Relaxed structures: CdZn4S4Te

In CdZn4S4Te, a fraction x of the Te atoms was replaced by Se. Every composition used one cell of 20 atoms with 2 of these sites, and the atoms and the lattice relaxed.

CdZn4S4Te (Cm), relaxed in PBEsol (VASP):
{"group": "Cm", "cell": {"a": 6.834, "b": 3.956, "c": 16.408, "beta": 97.99}, "sites": [["Cd", "2a", 0.1364, 0, 0.4058], ["S", "2a", 0.0837, 0, 0.2509], ["S", "2a", 0.2175, 0, 0.6518], ["S", "2a", 0.4448, 0.5, 0.8372], ["S", "2a", 0.4904, 0, 0.4667], ["Te", "2a", 0.1813, 0.5, 0.047], ["Zn", "2a", 0.0369, 0.5, 0.6093], ["Zn", "2a", 0.2359, 0.5, 0.2081], ["Zn", "2a", 0.2643, 0, 0.7948], ["Zn", "2a", 0.492, 0.5, 0.9785]]}

CdZn4S4Se (Cm), relaxed in PBEsol (VASP):
{"group": "Cm", "cell": {"a": 6.723, "b": 3.887, "c": 16.164, "beta": 97.98}, "sites": [["Cd", "2a", 0.1332, 0, 0.3998], ["S", "2a", 0.082, 0, 0.243], ["S", "2a", 0.2183, 0, 0.6549], ["S", "2a", 0.4471, 0.5, 0.8452], ["S", "2a", 0.4886, 0, 0.4651], ["Se", "2a", 0.1818, 0.5, 0.0451], ["Zn", "2a", 0.0367, 0.5, 0.6097], ["Zn", "2a", 0.2336, 0.5, 0.1976], ["Zn", "2a", 0.2653, 0, 0.7999], ["Zn", "2a", 0.4968, 0.5, 0.9896]]}
